Crystal record: K2SnH6 (P-3m1)

This crystal was built from K2SiH6 (P-3m1) by replacing Si by Sn.

Our DFT code relaxed the cell in r2SCAN, with our DFT code's soft PAW datasets, plane waves to 500 eV, Gaussian smearing of 0.02 eV. That geometry also served for the hybrid HSE06 (our DFT code). A copy was also relaxed with PBEsol (our DFT code).

Computing times, on virtual CPUs of a shared AMD EPYC server
Method | k-points | One run
r2SCAN (our DFT code) | 5×5×5 | 20 s on 1 CPU
PBEsol (our DFT code) | 5×5×5 | 11 s on 1 CPU
r2SCAN+D3(BJ) (our DFT code) | 5×5×5 | 9.3 s on 1 CPU
rMS-RPBEl (VASP) | 5×5×5 | not given
DD-RSH-CAM (VASP) | 3×3×3 | not given
HSE06 (our DFT code) | 3×3×3 | 17 s on 1 CPU
RPA@r2SCAN (VASP) | n/a | not given
One run is the wall time to compute the 9-atom cell from scratch, at fixed geometry with those k-points, plus any analysis of its bands, orbitals and charges, which differs between methods. One run of DD-RSH-CAM (VASP) leaves out the run for its permittivity. The RPA's time for a cell covers about twenty starts of its program, on the primitive cell and several k-meshes, which count as one run.

The crystal is trigonal (P-3m1). Its primitive cell in POSCAR format:
K2SnH6
1.0
5.6922 0 0
-2.8461 4.9296 0
0 0 4.5924
H Sn K
6 1 2
Direct
0.3148 0.1574 0.7729
0.6852 0.8426 0.2271
0.8426 0.1574 0.7729
0.1574 0.8426 0.2271
0.8426 0.6852 0.7729
0.1574 0.3148 0.2271
0 0 0
0.6667 0.3333 0.2764
0.3333 0.6667 0.7236

Sn has 6 H at 1.87 Å.

Property | Method and value
Band gap (eV) | r2SCAN gives 1.40, HSE06 gives 1.88, PBEsol gives 0.68
Formation energy (eV/atom) | r2SCAN gives −0.058, PBEsol gives −0.031
Volume per atom (Å³) | r2SCAN gives 14.32, PBEsol gives 13.79
Mean static permittivity | r2SCAN gives 8.3
Bulk modulus (GPa) | PBEsol gives 20
Harmonic-mean electron mass (m_e) | r2SCAN gives 0.398, PBEsol gives 0.378

In r2SCAN the gap is indirect; the valence edge is mainly H s. The hybrid DD-RSH-CAM in the program VASP disagrees on the band gap, giving 3.15 eV. rMS-RPBEl in the program VASP disagrees on the volume per atom, giving 16.41 Å³. The cohesive energies that follow leave out zero-point motion and spin-orbit coupling. Auxiliary-field quantum Monte Carlo (AFQMC, in our DFT code with VASP) gives a cohesive energy of 2.16 ± 0.05 eV/atom at the r2SCAN geometry, while PBEsol gives 2.17, r2SCAN gives 2.16, Hartree-Fock gives 1.45 and the RPA on Hartree-Fock's orbitals gives 1.99.

At 0 K, r2SCAN finds no imaginary vibration at the zone centre. The RPA's numerical error is about 5 meV per atom in a crystal with a clear gap and 15 in one without, or at times three times that, so it doesn't resolve smaller differences. In RPA@r2SCAN (VASP), at the r2SCAN geometry, this crystal's formation energy from the elements is −0.025 eV/atom.